Relaxed structures from a DFT study of Ru on Li's site in LiTaO3 (R3c)

They can include metastable forms and reference structures, such as a clean host or a free molecule. Learned potentials proposed many of the starting structures, and made any amorphous part.

A periodic cell (Li37O114RuTa38, charge +2, atomic moments summing to 1 μB), relaxed in r2SCAN:
190
Lattice="7.706 10.3812 4.6005 12.8434 -1.483 -4.6005 -5.1374 11.8642 -4.6005" pbc="T T T"
Ru 7.687 10.418 -8.878
O 8.377 8.973 -7.607
O 8.595 11.678 -7.582
O 6.097 10.503 -7.542
Li 5.108 8.864 -6.873
Li 10.297 8.891 -6.881
Li 7.695 13.377 -6.863
Ta 10.294 5.934 -6.172
Ta 2.562 10.363 -6.175
Ta 10.264 14.836 -6.176
Ta 7.684 10.374 -6.1
O 12.2 3.002 -5.231
O 9.273 4.614 -5.227
O 6.789 5.72 -5.232
O 11.927 5.726 -5.222
O 4.498 7.466 -5.234
O 9.623 7.475 -5.247
O 6.721 9.031 -5.213
O 1.562 9.057 -5.221
O 11.829 9.062 -5.236
O -0.935 10.178 -5.227
O 4.226 10.169 -5.242
O 9.344 10.192 -5.233
O 1.93 11.91 -5.228
O 7.035 11.899 -5.218
O 12.201 11.917 -5.232
O 4.129 13.506 -5.23
O 9.259 13.494 -5.246
O 6.787 14.613 -5.236
O 11.917 14.616 -5.23
O 9.633 16.361 -5.223
O 11.855 17.964 -5.225
Li 10.28 2.981 -4.581
Li 2.567 7.412 -4.571
Li 7.712 7.392 -4.553
Li 12.844 7.418 -4.571
Li 0.018 11.845 -4.582
Li 5.115 11.864 -4.555
Li 10.281 11.872 -4.565
Li 7.705 16.311 -4.573
Li 12.818 16.302 -4.58
Ta 10.199 0.046 -3.915
Ta 7.721 4.449 -3.891
Ta 12.847 4.443 -3.874
Ta -0.009 8.896 -3.877
Ta 5.115 8.89 -3.867
Ta 10.283 8.885 -3.875
Ta 2.561 13.333 -3.891
Ta -2.479 13.379 -3.944
Ta 7.708 13.363 -3.869
Ta 12.834 13.354 -3.888
Ta 15.402 17.692 -3.932
Ta 10.273 17.8 -3.878
O 8.617 -0.187 -2.932
O 5.778 1.534 -2.932
O 10.929 1.514 -2.939
O 3.571 3.13 -2.929
O 8.713 3.116 -2.935
O 13.853 3.117 -2.93
O 6.057 4.245 -2.93
O 11.195 4.23 -2.932
O 3.211 5.985 -2.93
O 8.348 5.976 -2.93
O 13.486 5.974 -2.925
O 0.997 7.58 -2.921
O 6.133 7.576 -2.923
O 11.277 7.567 -2.928
O -1.663 8.687 -2.933
O 3.476 8.693 -2.925
O 8.626 8.688 -2.935
O 13.758 8.688 -2.931
O 0.632 10.435 -2.932
O 5.774 10.428 -2.934
O 10.914 10.427 -2.935
O 16.052 10.429 -2.932
O -1.586 12.029 -2.938
O 3.567 12.027 -2.927
O 8.709 12.027 -2.933
O 13.847 12.023 -2.927
O 0.91 13.142 -2.937
O 6.059 13.142 -2.928
O 11.197 13.142 -2.93
O 16.333 13.137 -2.928
O -1.919 14.87 -2.936
O 3.212 14.879 -2.927
O 8.356 14.884 -2.927
O 13.492 14.886 -2.937
O 1.004 16.476 -2.927
O 6.145 16.47 -2.928
O 11.287 16.48 -2.93
O 16.401 16.468 -2.926
O 3.492 17.585 -2.933
O 8.631 17.591 -2.925
O 13.776 17.6 -2.936
O 10.917 19.341 -2.934
Li 7.691 1.491 -2.26
Li -0.004 5.945 -2.276
Li 5.135 5.938 -2.268
Li 10.273 5.924 -2.276
Li 15.404 5.924 -2.273
Li 2.56 10.383 -2.274
Li 7.703 10.379 -2.272
Li 12.835 10.376 -2.273
Li 0.007 14.834 -2.263
Li 5.143 14.826 -2.27
Li 10.279 14.832 -2.278
Li 15.409 14.812 -2.258
Li 7.712 19.275 -2.275
Ta 0.04 3.014 -1.637
Ta 5.16 2.995 -1.614
Ta 10.274 2.96 -1.585
Ta 2.562 7.409 -1.576
Ta 7.706 7.416 -1.584
Ta 12.849 7.413 -1.579
Ta 17.94 7.422 -1.623
Ta -0.006 11.866 -1.586
Ta 5.137 11.863 -1.584
Ta 10.274 11.862 -1.586
Ta 15.385 11.865 -1.606
Ta 2.582 16.281 -1.615
Ta 7.703 16.319 -1.578
Ta 12.85 16.316 -1.588
Ta 5.147 20.724 -1.621
O 1.904 17.869 -0.652
O 1.867 0.038 -0.649
O 4.138 1.624 -0.645
O 1.664 2.765 -0.649
O 6.78 2.759 -0.63
O 4.494 4.493 -0.624
O 9.63 4.489 -0.63
O 1.557 6.086 -0.629
O 6.697 6.097 -0.624
O 11.841 6.087 -0.629
O 4.21 7.21 -0.617
O 9.354 7.2 -0.628
O 14.497 7.201 -0.632
O 1.922 8.947 -0.626
O 7.066 8.948 -0.633
O 12.202 8.942 -0.623
O 17.339 8.964 -0.649
O 4.127 10.544 -0.625
O 9.27 10.543 -0.633
O 14.416 10.541 -0.623
O 19.614 10.482 -0.638
O 11.923 11.649 -0.63
O 1.641 11.662 -0.629
O 6.783 11.654 -0.634
O 17.081 11.66 -0.642
O 4.498 13.4 -0.628
O 9.638 13.399 -0.629
O 14.775 13.39 -0.629
O 1.568 15.001 -0.627
O 6.705 14.995 -0.618
O 11.85 14.989 -0.629
O 4.209 16.114 -0.621
O 9.358 16.108 -0.631
O 7.064 17.852 -0.63
O 4.121 19.426 -0.649
O 1.668 20.662 -0.612
Li 2.57 4.465 0.029
Li 7.701 4.451 0.018
Li 5.141 8.903 0.01
Li 10.27 8.897 0.009
Li 15.4 8.886 0.024
Li 7.708 13.34 0.001
Li 12.847 13.336 0.017
Li 2.572 13.351 0.021
Li 5.155 17.789 0.024
Ta 5.136 5.933 0.718
Ta 10.275 5.913 0.701
Ta 2.551 10.393 0.701
Ta 7.706 10.382 0.71
Ta 12.843 10.38 0.716
Ta 5.135 14.83 0.718
Ta 10.301 14.839 0.693
O 3.489 5.719 1.677
O 5.787 7.467 1.69
O 10.921 7.457 1.67
O 3.567 9.063 1.681
O 8.711 9.053 1.657
O 13.849 9.061 1.679
O 6.052 10.175 1.657
O 11.194 10.172 1.682
O 8.354 11.922 1.652
O 6.14 13.504 1.689
O 8.629 14.632 1.666
O 5.774 16.366 1.677
Li 7.728 7.416 2.261
Li 5.129 11.847 2.274
Li 10.265 11.868 2.267

A periodic cell (Li37O114RuTa38, charge +5, atomic moments summing to 1.9 μB), relaxed in r2SCAN:
190
Lattice="7.706 10.3812 4.6005 12.8434 -1.483 -4.6005 -5.1374 11.8642 -4.6005" pbc="T T T"
O 8.383 8.901 -7.46
O 8.638 11.707 -7.475
O 6.06 10.535 -7.448
Li 5.101 8.895 -6.864
Li 10.278 8.88 -6.855
Li 7.722 13.372 -6.857
Ta 7.704 10.384 -6.252
Ta 10.279 5.91 -6.143
Ta 2.526 10.364 -6.128
Ta 10.267 14.918 -6.129
O 12.172 2.989 -5.192
O 9.265 4.59 -5.208
O 6.791 5.72 -5.216
O 11.929 5.7 -5.219
O 9.636 7.441 -5.198
O 4.508 7.471 -5.229
O 1.527 9.042 -5.204
O 6.713 9.1 -5.163
O 11.815 9.069 -5.242
O -0.953 10.205 -5.194
O 4.18 10.176 -5.19
O 9.298 10.168 -5.165
O 1.899 11.909 -5.196
O 7.087 11.876 -5.167
O 12.195 11.923 -5.22
O 4.114 13.493 -5.22
O 9.276 13.538 -5.217
O 6.768 14.6 -5.239
O 11.923 14.638 -5.211
O 9.598 16.357 -5.132
O 11.894 17.923 -5.133
Li 7.711 7.427 -4.653
Li 10.251 11.874 -4.662
Li 10.244 2.925 -4.582
Li 2.565 7.422 -4.631
Li 12.826 7.405 -4.578
Li -0.031 11.89 -4.586
Li 5.143 11.855 -4.63
Li 7.687 16.303 -4.557
Li 12.879 16.291 -4.559
Ta 7.682 4.404 -3.896
Ta 12.83 4.437 -3.851
Ta 5.13 8.894 -3.888
Ta 10.296 8.887 -3.882
Ta 2.532 13.38 -3.888
Ta 7.711 13.364 -3.897
Ta 12.895 13.358 -3.903
Ta 15.487 17.777 -3.852
Ta 10.17 -0.064 -3.823
Ta -0.028 8.888 -3.849
Ta -2.572 13.462 -3.828
Ta 10.251 17.813 -3.849
Li 15.402 5.942 -3.274
Li 7.712 10.386 -3.265
O 10.916 1.495 -2.955
O -1.607 12.035 -2.951
O 8.567 -0.189 -2.902
O 5.742 1.519 -2.907
O 3.557 3.139 -2.924
O 8.697 3.096 -2.932
O 13.866 3.13 -2.916
O 6.046 4.218 -2.912
O 11.185 4.225 -2.914
O 8.354 5.949 -2.905
O 3.219 5.974 -2.932
O 13.49 5.975 -2.929
O 0.98 7.573 -2.906
O 6.121 7.571 -2.898
O 11.299 7.585 -2.912
O -1.674 8.672 -2.913
O 3.476 8.689 -2.91
O 8.63 8.678 -2.911
O 13.788 8.676 -2.922
O 0.615 10.429 -2.918
O 5.773 10.428 -2.911
O 10.924 10.43 -2.911
O 16.041 10.438 -2.938
O 3.543 12.032 -2.903
O 8.717 12.041 -2.913
O 13.852 12.03 -2.91
O 6.067 13.142 -2.901
O 16.347 13.124 -2.904
O 0.893 13.154 -2.924
O 11.209 13.182 -2.911
O -1.895 14.897 -2.9
O 3.203 14.883 -2.912
O 8.326 14.893 -2.909
O 13.504 14.893 -2.934
O 16.412 16.448 -2.913
O 1.011 16.476 -2.905
O 6.138 16.475 -2.931
O 11.283 16.498 -2.891
O 3.496 17.577 -2.933
O 8.622 17.602 -2.885
O 13.788 17.61 -2.939
O 10.902 19.352 -2.899
Li 2.53 10.379 -2.368
Li 10.26 14.896 -2.389
Li 5.143 5.908 -2.278
Li 10.321 5.922 -2.349
Li -0.034 6.046 -2.269
Li 12.847 10.354 -2.257
Li 5.144 14.828 -2.266
Li 15.418 14.801 -2.258
Li 7.775 19.232 -2.28
Li 7.646 1.488 -2.245
Li 0.018 14.862 -2.233
Ta 0.077 3.18 -1.716
Ta 7.726 7.338 -1.666
Ta 5.063 11.887 -1.655
Ta 10.352 11.938 -1.674
Ta 5.252 20.599 -1.704
Ta 10.268 2.896 -1.621
Ta 5.099 2.956 -1.586
Ta 17.789 7.32 -1.64
Ta 2.563 7.395 -1.631
Ta 12.904 7.393 -1.576
Ta 15.417 11.838 -1.575
Ta -0.061 11.887 -1.623
Ta 2.592 16.341 -1.577
Ta 7.69 16.33 -1.572
Ta 12.886 16.357 -1.625
O 4.029 1.615 -0.666
O 17.111 11.591 -0.659
O 1.63 11.667 -0.652
O 1.941 17.909 -0.655
O 1.636 -0.051 -0.649
O 1.605 2.743 -0.614
O 6.751 2.744 -0.618
O 4.492 4.487 -0.602
O 9.605 4.465 -0.642
O 1.563 6.102 -0.596
O 6.685 6.099 -0.62
O 11.833 6.093 -0.633
O 4.156 7.192 -0.561
O 9.324 7.22 -0.601
O 14.509 7.231 -0.574
O 1.947 8.901 -0.569
O 6.986 8.897 -0.589
O 12.241 8.945 -0.634
O 17.363 8.932 -0.631
O 19.704 10.342 -0.6
O 4.157 10.55 -0.609
O 9.369 10.486 -0.614
O 14.414 10.546 -0.587
O 6.778 11.726 -0.577
O 11.919 11.655 -0.617
O 4.506 13.391 -0.607
O 9.618 13.359 -0.587
O 14.774 13.381 -0.62
O 1.57 15.009 -0.618
O 6.685 15.01 -0.611
O 11.876 14.982 -0.633
O 4.212 16.102 -0.589
O 9.35 16.098 -0.627
O 7.038 17.866 -0.624
O 4.127 19.447 -0.636
O 1.69 20.759 -0.613
Li 10.38 8.824 -0.26
Li 7.698 13.43 -0.277
Li 5.045 8.853 -0.18
Li 7.669 4.428 0.02
Li 12.876 13.305 0.029
Li 2.582 13.386 0.024
Li 2.574 4.503 0.059
Li 15.365 8.889 0.069
Li 5.155 17.768 0.063
Ta 7.747 10.366 0.283
Ta 10.244 5.82 0.621
Ta 2.507 10.464 0.627
Ta 10.383 14.85 0.61
Ta 5.158 5.905 0.717
Ta 12.834 10.365 0.722
Ta 5.133 14.829 0.732
O 10.919 7.434 1.647
O 3.607 9.096 1.64
O 3.493 5.728 1.674
O 5.786 7.475 1.717
O 13.817 9.056 1.706
O 11.149 10.16 1.697
O 6.158 13.47 1.721
O 8.644 14.678 1.667
O 5.784 16.347 1.695
O 8.553 9.157 1.829
O 8.341 11.763 1.84
O 6.258 10.226 1.868
Li 7.685 7.334 2.275
Li 5.032 11.921 2.273
Li 10.357 11.887 2.257
Ru 7.676 10.419 3.172

A periodic cell (Li37O114RuTa38, charge +4, atomic moments summing to 2.8 μB), relaxed in r2SCAN:
190
Lattice="7.706 10.3812 4.6005 12.8434 -1.483 -4.6005 -5.1374 11.8642 -4.6005" pbc="T T T"
Ru 7.706 10.381 -8.965
O 8.33 9.014 -7.653
O 6.211 10.524 -7.653
O 8.577 11.605 -7.653
Li 5.114 8.879 -6.885
Li 10.301 8.887 -6.885
Li 7.702 13.376 -6.884
Ta 10.304 5.937 -6.177
Ta 2.559 10.352 -6.177
Ta 10.255 14.852 -6.177
Ta 7.706 10.381 -6.048
O 9.623 7.485 -5.266
O 4.24 10.169 -5.266
O 9.255 13.489 -5.265
O 6.791 14.609 -5.25
O 12.202 2.977 -5.229
O 9.271 4.617 -5.234
O 6.791 5.718 -5.243
O 11.927 5.72 -5.226
O 4.502 7.474 -5.25
O 6.726 9.027 -5.237
O 1.559 9.057 -5.226
O 11.826 9.06 -5.249
O -0.953 10.19 -5.229
O 9.369 10.209 -5.237
O 1.932 11.908 -5.234
O 7.023 11.907 -5.237
O 12.202 11.92 -5.243
O 4.125 13.505 -5.243
O 11.915 14.618 -5.234
O 9.633 16.367 -5.227
O 11.871 17.976 -5.228
Li 10.291 3.009 -4.608
Li 2.563 7.412 -4.576
Li 7.717 7.387 -4.552
Li 12.848 7.411 -4.576
Li 0.029 11.827 -4.608
Li 5.108 11.867 -4.551
Li 10.293 11.886 -4.552
Li 7.706 16.317 -4.576
Li 12.797 16.305 -4.608
Ta 10.136 0.087 -3.96
Ta -2.424 13.422 -3.96
Ta 15.405 17.633 -3.96
Ta 7.736 4.447 -3.903
Ta 12.848 4.438 -3.88
Ta -0.011 8.898 -3.88
Ta 5.108 8.89 -3.873
Ta 10.295 8.876 -3.873
Ta 2.553 13.321 -3.903
Ta 7.714 13.375 -3.873
Ta 12.829 13.373 -3.903
Ta 10.28 17.805 -3.88
O 10.939 1.502 -2.952
O -1.599 12.02 -2.952
O 13.778 17.62 -2.952
O 8.624 -0.182 -2.925
O 5.772 1.531 -2.939
O 3.573 3.136 -2.943
O 8.716 3.107 -2.949
O 13.867 3.11 -2.946
O 6.059 4.245 -2.933
O 11.193 4.221 -2.947
O 3.214 5.993 -2.943
O 8.35 5.972 -2.938
O 13.482 5.964 -2.927
O 0.993 7.587 -2.927
O 6.138 7.579 -2.94
O 11.28 7.559 -2.935
O -1.671 8.682 -2.946
O 3.475 8.697 -2.935
O 8.631 8.684 -2.947
O 13.752 8.685 -2.942
O 0.627 10.441 -2.947
O 5.774 10.429 -2.948
O 10.916 10.424 -2.94
O 16.047 10.425 -2.943
O 3.566 12.027 -2.938
O 8.713 12.03 -2.948
O 13.844 12.023 -2.933
O 0.902 13.144 -2.949
O 6.063 13.14 -2.94
O 11.202 13.143 -2.938
O 16.337 13.132 -2.938
O -1.901 14.867 -2.925
O 3.215 14.875 -2.934
O 8.362 14.887 -2.935
O 13.5 14.892 -2.949
O 1.008 16.481 -2.938
O 6.152 16.465 -2.942
O 11.297 16.482 -2.947
O 16.395 16.458 -2.925
O 3.498 17.582 -2.942
O 8.643 17.592 -2.927
O 10.922 19.352 -2.947
Li 10.279 5.92 -2.302
Li 15.373 5.912 -2.29
Li 0.002 5.975 -2.29
Li 5.143 5.961 -2.279
Li 2.556 10.382 -2.302
Li 7.706 10.38 -2.281
Li 12.814 10.37 -2.279
Li 5.159 14.809 -2.279
Li 10.282 14.839 -2.302
Li 7.742 19.255 -2.29
Li 7.676 1.498 -2.248
Li 0.029 14.847 -2.248
Li 15.412 14.796 -2.249
Ta 0.074 3.058 -1.698
Ta 17.864 7.432 -1.698
Ta 5.18 20.652 -1.698
Ta 10.285 2.932 -1.608
Ta 5.169 3.015 -1.641
Ta 2.561 7.407 -1.582
Ta 7.707 7.416 -1.596
Ta 12.853 7.411 -1.582
Ta -0.033 11.871 -1.608
Ta 5.139 11.862 -1.596
Ta 10.273 11.863 -1.596
Ta 15.353 11.866 -1.641
Ta 2.596 16.261 -1.641
Ta 7.703 16.323 -1.582
Ta 12.867 16.338 -1.608
O 4.12 1.6 -0.679
O 17.104 11.666 -0.679
O 1.895 17.877 -0.679
O 1.727 0.01 -0.629
O 1.653 2.741 -0.639
O 6.773 2.749 -0.642
O 4.489 4.485 -0.623
O 9.628 4.474 -0.642
O 1.549 6.085 -0.645
O 6.688 6.101 -0.637
O 11.842 6.085 -0.636
O 4.205 7.211 -0.62
O 9.353 7.192 -0.635
O 14.505 7.197 -0.645
O 1.918 8.947 -0.637
O 7.066 8.947 -0.648
O 12.202 8.934 -0.62
O 17.349 8.959 -0.64
O 19.677 10.388 -0.629
O 4.122 10.549 -0.635
O 9.268 10.544 -0.647
O 14.421 10.543 -0.622
O 11.922 11.639 -0.638
O 1.63 11.67 -0.642
O 6.785 11.652 -0.648
O 4.509 13.403 -0.638
O 9.644 13.402 -0.636
O 14.782 13.389 -0.642
O 1.563 15.006 -0.641
O 6.711 14.998 -0.619
O 11.861 14.998 -0.641
O 4.209 16.115 -0.622
O 9.359 16.111 -0.637
O 7.064 17.861 -0.645
O 4.116 19.443 -0.639
O 1.714 20.745 -0.629
Li 5.147 8.913 -0.065
Li 10.256 8.897 -0.065
Li 7.715 13.33 -0.065
Li 7.681 4.448 -0.013
Li 2.562 4.494 0.017
Li 15.375 8.869 0.017
Li 12.856 13.324 -0.014
Li 2.581 13.368 -0.013
Li 5.18 17.777 0.017
Ta 5.136 5.932 0.711
Ta 10.262 5.862 0.655
Ta 2.515 10.426 0.655
Ta 7.706 10.381 0.69
Ta 12.843 10.379 0.711
Ta 5.138 14.83 0.711
Ta 10.341 14.853 0.654
O 8.712 9.048 1.641
O 6.049 10.176 1.642
O 8.357 11.918 1.641
O 3.487 5.716 1.671
O 10.929 7.434 1.667
O 5.791 7.469 1.695
O 3.543 9.063 1.668
O 13.855 9.06 1.67
O 11.185 10.179 1.697
O 6.141 13.494 1.696
O 8.646 14.646 1.668
O 5.775 16.367 1.671
Li 7.722 7.392 2.183
Li 5.109 11.86 2.184
Li 10.286 11.889 2.182

A periodic cell (Li15O48RuTa16, charge +1), relaxed in r2SCAN:
80
Lattice="5.1374 -8.8982 0 -5.1374 -8.8982 0 -5.1374 -2.9661 -9.201" pbc="T T T"
Li -5.162 -11.834 -9.161
Li -2.582 -7.452 -9.164
Li -7.663 -7.412 -9.163
Ta -5.141 -14.837 -8.493
Ta -7.745 -10.382 -8.443
Ta -2.557 -10.415 -8.443
Ta -5.122 -5.904 -8.445
O -4.136 -16.146 -7.492
O -6.776 -15.041 -7.497
O -1.645 -15.025 -7.519
O -4.498 -13.306 -7.501
O -6.713 -11.706 -7.517
O -4.224 -10.593 -7.503
O -1.918 -8.856 -7.521
O -7.06 -8.841 -7.508
O -4.128 -7.253 -7.503
O -4.199 -19.437 -7.426
O -1.617 -11.712 -7.424
O -4.46 -4.433 -7.436
Li -5.138 -8.898 -7.059
Li -2.56 -13.363 -6.839
Li -0.021 -8.901 -6.838
Li -2.562 -4.435 -6.838
Ta -2.606 -16.312 -6.196
Ta -5.124 -11.91 -6.198
Ta 0 -11.87 -6.209
Ta -2.546 -7.39 -6.194
O -3.55 -17.616 -5.178
O -3.207 -14.773 -5.216
O -6.148 -13.195 -5.214
O -1.013 -13.166 -5.185
O -3.52 -12.065 -5.177
O -5.83 -10.346 -5.224
O -0.616 -10.329 -5.192
O -3.538 -8.779 -5.222
O -6.041 -7.573 -5.221
O -0.917 -7.625 -5.21
O -3.204 -5.909 -5.185
O -3.503 -3.193 -5.184
Li -0.001 -14.754 -4.596
Li -2.499 -10.418 -4.61
Li 2.507 -10.422 -4.6
Li 0.002 -5.932 -4.511
Ta -5.143 -8.903 -4.116
Ta -2.562 -13.37 -3.87
Ta -0.023 -8.898 -3.871
Ta -2.559 -4.434 -3.871
O -1.659 -17.917 -2.863
O -1.543 -14.681 -2.905
O -4.197 -13.575 -2.895
O 0.924 -13.562 -2.9
O -1.929 -11.813 -2.904
O -4.2 -10.271 -2.861
O 1.006 -10.215 -2.896
O -1.665 -9.118 -2.905
O -4.404 -7.399 -2.865
O 0.618 -7.366 -2.901
O -1.555 -5.745 -2.892
O -1.926 -2.893 -2.911
Li -0.003 -11.868 -2.319
Li -2.473 -7.392 -2.253
Li 2.5 -7.349 -2.255
Li -0.028 -3.056 -2.262
Ta 0.037 -14.814 -1.579
Ta -2.563 -10.429 -1.579
Ta 2.526 -10.369 -1.576
Ru -5.133 -8.895 -1.579
Ta 0 -5.936 -1.544
O -1.006 -16.186 -0.611
O -0.639 -13.305 -0.6
O -3.547 -11.709 -0.574
O 1.574 -11.703 -0.592
O -0.927 -10.588 -0.593
O 1.907 -8.865 -0.58
O -3.234 -8.826 -0.622
O -1.026 -7.247 -0.601
O 1.652 -6.162 -0.599
O -3.498 -6.114 -0.571
O -0.623 -4.379 -0.608
O -0.893 -1.669 -0.617

A periodic cell (Li37O114RuTa38, charge -1), relaxed in r2SCAN:
190
Lattice="7.706 10.3812 4.6005 12.8434 -1.483 -4.6005 -5.1374 11.8642 -4.6005" pbc="T T T"
O 6.082 10.524 -7.459
O 8.382 8.904 -7.443
O 8.632 11.706 -7.44
Li 5.123 8.877 -6.866
Li 10.289 8.889 -6.851
Li 7.689 13.367 -6.851
Ta 10.262 5.917 -6.176
Ta 2.554 10.381 -6.183
Ta 7.694 10.381 -6.211
Ta 10.279 14.825 -6.176
O 12.177 2.982 -5.211
O 9.267 4.589 -5.22
O 6.78 5.722 -5.224
O 11.918 5.707 -5.224
O 9.623 7.443 -5.21
O 4.48 7.455 -5.23
O 1.563 9.061 -5.216
O 6.686 9.061 -5.212
O 11.814 9.06 -5.217
O -0.933 10.138 -5.231
O 4.191 10.176 -5.208
O 9.325 10.171 -5.193
O 1.897 11.927 -5.242
O 7.048 11.904 -5.209
O 12.17 11.923 -5.209
O 4.124 13.503 -5.242
O 9.266 13.52 -5.208
O 6.779 14.619 -5.238
O 11.919 14.643 -5.202
O 9.643 16.382 -5.246
O 11.856 18.046 -5.218
Li 10.258 2.945 -4.563
Li 2.554 7.411 -4.573
Li 7.69 7.417 -4.579
Li 12.804 7.412 -4.564
Li -0.041 11.858 -4.572
Li 5.121 11.864 -4.584
Li 7.728 16.323 -4.572
Li 12.853 16.369 -4.601
Li 10.249 11.862 -4.543
Ta 10.358 17.822 -3.95
Ta 10.277 -0.043 -3.875
Ta 7.687 4.435 -3.893
Ta 12.842 4.45 -3.875
Ta -0.027 8.914 -3.896
Ta 5.133 8.891 -3.89
Ta 10.25 8.897 -3.88
Ta 7.681 13.335 -3.885
Ta 12.804 13.344 -3.858
Ta 2.534 13.362 -3.902
Ta -2.598 13.361 -3.834
Ta 15.434 17.802 -3.837
O 3.559 12.036 -2.975
O 8.609 -0.211 -2.939
O 5.751 1.527 -2.919
O 10.913 1.52 -2.949
O 3.564 3.119 -2.915
O 8.696 3.116 -2.932
O 13.843 3.125 -2.918
O 11.187 4.233 -2.933
O 6.047 4.254 -2.936
O 3.189 5.964 -2.925
O 8.351 5.967 -2.928
O 13.476 5.974 -2.919
O 0.989 7.567 -2.939
O 6.123 7.557 -2.928
O 11.255 7.564 -2.925
O -1.655 8.678 -2.911
O 3.477 8.672 -2.927
O 8.602 8.68 -2.922
O 13.716 8.699 -2.941
O 0.621 10.437 -2.923
O 5.766 10.417 -2.914
O 10.886 10.418 -2.893
O 16.001 10.428 -2.934
O -1.587 12.04 -2.881
O 8.684 12.017 -2.916
O 13.824 12.032 -2.909
O 0.907 13.148 -2.92
O 6.026 13.148 -2.935
O 11.171 13.13 -2.903
O 16.341 13.124 -2.921
O -1.895 14.916 -2.91
O 3.201 14.871 -2.927
O 8.34 14.861 -2.926
O 13.487 14.867 -2.907
O 16.414 16.431 -2.905
O 0.99 16.493 -2.915
O 6.139 16.468 -2.937
O 11.295 16.474 -2.935
O 3.487 17.559 -2.928
O 8.656 17.568 -2.932
O 13.775 17.579 -2.904
O 10.907 19.349 -2.918
Li 7.69 1.475 -2.285
Li -0.008 5.925 -2.276
Li 5.11 5.93 -2.263
Li 10.276 5.919 -2.271
Li 2.551 10.388 -2.287
Li 7.684 10.37 -2.275
Li 12.816 10.391 -2.262
Li -0.002 14.841 -2.255
Li 5.132 14.84 -2.266
Li 10.263 14.825 -2.28
Li 15.407 14.808 -2.271
Li 7.704 19.262 -2.278
Li 15.423 5.935 -2.243
Ta 0.013 2.974 -1.578
Ta 5.13 2.978 -1.569
Ta 10.264 2.956 -1.594
Ta 2.527 7.418 -1.597
Ta 7.703 7.373 -1.601
Ta 12.826 7.424 -1.583
Ta -0.022 11.874 -1.569
Ta 5.078 11.873 -1.612
Ta 15.404 11.855 -1.577
Ta 2.552 16.292 -1.563
Ta 7.731 16.339 -1.618
Ta 12.834 16.303 -1.59
Ta 5.079 20.73 -1.583
Ta 10.211 11.822 -1.541
O 3.991 10.553 -0.759
O 17.332 8.989 -0.673
O 2.146 0.102 -0.574
O 4.172 1.705 -0.565
O 1.638 2.774 -0.592
O 6.801 2.787 -0.641
O 4.486 4.523 -0.631
O 9.625 4.492 -0.638
O 1.543 6.071 -0.636
O 6.696 6.073 -0.627
O 11.825 6.09 -0.631
O 4.186 7.205 -0.638
O 9.338 7.21 -0.62
O 14.458 7.231 -0.613
O 1.869 8.931 -0.63
O 7.01 8.897 -0.641
O 12.171 8.948 -0.626
O 9.185 10.543 -0.584
O 14.382 10.545 -0.615
O 19.547 10.465 -0.635
O 11.88 11.647 -0.607
O 1.603 11.675 -0.609
O 6.738 11.701 -0.634
O 17.051 11.654 -0.632
O 4.459 13.392 -0.624
O 9.596 13.381 -0.606
O 14.75 13.393 -0.625
O 1.546 14.975 -0.62
O 6.691 15.004 -0.639
O 11.828 14.974 -0.62
O 4.21 16.095 -0.62
O 9.352 16.089 -0.62
O 1.939 17.827 -0.61
O 7.061 17.836 -0.628
O 4.163 19.396 -0.564
O 1.66 20.48 -0.587
Li 5.027 8.922 -0.141
Li 2.574 4.457 0.049
Li 10.235 8.915 0.037
Li 15.411 8.906 0.016
Li 12.827 13.327 0.034
Li 7.669 13.376 -0.025
Li 5.146 17.763 0.047
Li 7.709 4.455 0.052
Li 2.54 13.339 0.052
Ta 5.122 5.948 0.719
Ta 10.27 5.924 0.716
Ta 7.461 10.33 0.685
Ta 2.537 10.358 0.718
Ta 12.811 10.372 0.728
Ta 5.147 14.823 0.707
Ta 10.274 14.818 0.71
O 5.576 10.249 1.225
O 3.487 5.742 1.68
O 5.792 7.487 1.656
O 10.907 7.453 1.678
O 8.606 8.916 1.73
O 3.465 9.024 1.683
O 13.816 9.058 1.686
O 11.144 10.144 1.658
O 6.151 13.486 1.662
O 8.616 14.585 1.683
O 5.785 16.345 1.68
O 8.356 11.807 1.785
Li 10.321 11.847 2.346
Li 5.04 11.914 2.259
Li 7.661 7.281 2.355
Ta 5.229 9.051 2.862
Ru 7.688 10.225 3.101
